Relaxed structures: Al5N2PAs2

Hydrostatic pressure was applied to Al5N2PAs2. The atoms and the lattice relaxed at each pressure.

Al5N2PAs2 (R3m), relaxed in r2SCAN (VASP):
{"group": "R3m", "cell": {"a": 3.615, "c": 44.955}, "sites": [["Al", "3a", 0, 0, 0.0026], ["Al", "3a", 0, 0, 0.1858], ["Al", "3a", 0, 0, 0.4126], ["Al", "3a", 0, 0, 0.5965], ["Al", "3a", 0, 0, 0.7991], ["As", "3a", 0, 0, 0.3589], ["As", "3a", 0, 0, 0.5427], ["N", "3a", 0, 0, 0.1439], ["N", "3a", 0, 0, 0.7574], ["P", "3a", 0, 0, 0.9504]]}

Al5N2PAs2 (R3m), relaxed in PBEsol (VASP):
{"group": "R3m", "cell": {"a": 3.598, "c": 45.27}, "sites": [["Al", "3a", 0, 0, 0.2009], ["Al", "3a", 0, 0, 0.4036], ["Al", "3a", 0, 0, 0.5866], ["Al", "3a", 0, 0, 0.8149], ["Al", "3a", 0, 0, 0.9977], ["As", "3a", 0, 0, 0.4572], ["As", "3a", 0, 0, 0.6404], ["N", "3a", 0, 0, 0.2425], ["N", "3a", 0, 0, 0.8566], ["P", "3a", 0, 0, 0.0495]]}

Al5N2PAs2 (R3m), relaxed in N12 (VASP):
{"group": "R3m", "cell": {"a": 3.555, "c": 44.696}, "sites": [["Al", "3a", 0, 0, 0.2007], ["Al", "3a", 0, 0, 0.4036], ["Al", "3a", 0, 0, 0.5865], ["Al", "3a", 0, 0, 0.8151], ["Al", "3a", 0, 0, 0.9979], ["As", "3a", 0, 0, 0.4572], ["As", "3a", 0, 0, 0.6405], ["N", "3a", 0, 0, 0.2424], ["N", "3a", 0, 0, 0.8567], ["P", "3a", 0, 0, 0.0495]]}

Al5N2PAs2 (R3m), at 2 GPa, relaxed in r2SCAN (VASP):
{"group": "R3m", "cell": {"a": 3.589, "c": 44.754}, "sites": [["Al", "3a", 0, 0, 0.0025], ["Al", "3a", 0, 0, 0.1858], ["Al", "3a", 0, 0, 0.4127], ["Al", "3a", 0, 0, 0.5964], ["Al", "3a", 0, 0, 0.7991], ["As", "3a", 0, 0, 0.3591], ["As", "3a", 0, 0, 0.5428], ["N", "3a", 0, 0, 0.1437], ["N", "3a", 0, 0, 0.7574], ["P", "3a", 0, 0, 0.9505]]}

Al5N2PAs2 (R3m), at 2 GPa, relaxed in PBEsol (VASP):
{"group": "R3m", "cell": {"a": 3.568, "c": 45.097}, "sites": [["Al", "3a", 0, 0, 0.0023], ["Al", "3a", 0, 0, 0.1849], ["Al", "3a", 0, 0, 0.4135], ["Al", "3a", 0, 0, 0.5963], ["Al", "3a", 0, 0, 0.7991], ["As", "3a", 0, 0, 0.3598], ["As", "3a", 0, 0, 0.5429], ["N", "3a", 0, 0, 0.1432], ["N", "3a", 0, 0, 0.7574], ["P", "3a", 0, 0, 0.9507]]}

Al5N2PAs2 (R3m), at 2 GPa, relaxed in N12 (VASP):
{"group": "R3m", "cell": {"a": 3.524, "c": 44.561}, "sites": [["Al", "3a", 0, 0, 0.2007], ["Al", "3a", 0, 0, 0.4038], ["Al", "3a", 0, 0, 0.5863], ["Al", "3a", 0, 0, 0.8154], ["Al", "3a", 0, 0, 0.9979], ["As", "3a", 0, 0, 0.4571], ["As", "3a", 0, 0, 0.6402], ["N", "3a", 0, 0, 0.2424], ["N", "3a", 0, 0, 0.8569], ["P", "3a", 0, 0, 0.0494]]}

Al5N2PAs2 (R3m), at 4 GPa, relaxed in r2SCAN (VASP):
{"group": "R3m", "cell": {"a": 3.565, "c": 44.573}, "sites": [["Al", "3a", 0, 0, 0.0025], ["Al", "3a", 0, 0, 0.1857], ["Al", "3a", 0, 0, 0.4128], ["Al", "3a", 0, 0, 0.5964], ["Al", "3a", 0, 0, 0.7991], ["As", "3a", 0, 0, 0.3593], ["As", "3a", 0, 0, 0.5428], ["N", "3a", 0, 0, 0.1436], ["N", "3a", 0, 0, 0.7573], ["P", "3a", 0, 0, 0.9505]]}

Al5N2PAs2 (R3m), at 4 GPa, relaxed in PBEsol (VASP):
{"group": "R3m", "cell": {"a": 3.54, "c": 44.913}, "sites": [["Al", "3a", 0, 0, 0.0023], ["Al", "3a", 0, 0, 0.1847], ["Al", "3a", 0, 0, 0.4135], ["Al", "3a", 0, 0, 0.5962], ["Al", "3a", 0, 0, 0.7991], ["As", "3a", 0, 0, 0.36], ["As", "3a", 0, 0, 0.543], ["N", "3a", 0, 0, 0.143], ["N", "3a", 0, 0, 0.7574], ["P", "3a", 0, 0, 0.9508]]}

Al5N2PAs2 (R3m), at 4 GPa, relaxed in N12 (VASP):
{"group": "R3m", "cell": {"a": 3.499, "c": 44.396}, "sites": [["Al", "3a", 0, 0, 0.0021], ["Al", "3a", 0, 0, 0.1845], ["Al", "3a", 0, 0, 0.4138], ["Al", "3a", 0, 0, 0.5961], ["Al", "3a", 0, 0, 0.7993], ["As", "3a", 0, 0, 0.3601], ["As", "3a", 0, 0, 0.5429], ["N", "3a", 0, 0, 0.1429], ["N", "3a", 0, 0, 0.7576], ["P", "3a", 0, 0, 0.9507]]}

Al5N2PAs2 (R3m), at 8 GPa, relaxed in r2SCAN (VASP):
{"group": "R3m", "cell": {"a": 3.518, "c": 44.282}, "sites": [["Al", "3a", 0, 0, 0.2008], ["Al", "3a", 0, 0, 0.4038], ["Al", "3a", 0, 0, 0.587], ["Al", "3a", 0, 0, 0.8146], ["Al", "3a", 0, 0, 0.9977], ["As", "3a", 0, 0, 0.4571], ["As", "3a", 0, 0, 0.6404], ["N", "3a", 0, 0, 0.2427], ["N", "3a", 0, 0, 0.8566], ["P", "3a", 0, 0, 0.0493]]}

Al5N2PAs2 (R3m), at 8 GPa, relaxed in PBEsol (VASP):
{"group": "R3m", "cell": {"a": 3.493, "c": 44.6}, "sites": [["Al", "3a", 0, 0, 0.0022], ["Al", "3a", 0, 0, 0.1845], ["Al", "3a", 0, 0, 0.4136], ["Al", "3a", 0, 0, 0.596], ["Al", "3a", 0, 0, 0.7991], ["As", "3a", 0, 0, 0.3603], ["As", "3a", 0, 0, 0.5431], ["N", "3a", 0, 0, 0.1428], ["N", "3a", 0, 0, 0.7573], ["P", "3a", 0, 0, 0.951]]}

Al5N2PAs2 (R3m), at 8 GPa, relaxed in N12 (VASP):
{"group": "R3m", "cell": {"a": 3.436, "c": 44.267}, "sites": [["Al", "3a", 0, 0, 0.0018], ["Al", "3a", 0, 0, 0.1836], ["Al", "3a", 0, 0, 0.4147], ["Al", "3a", 0, 0, 0.5956], ["Al", "3a", 0, 0, 0.7995], ["As", "3a", 0, 0, 0.361], ["As", "3a", 0, 0, 0.5429], ["N", "3a", 0, 0, 0.1422], ["N", "3a", 0, 0, 0.7576], ["P", "3a", 0, 0, 0.951]]}
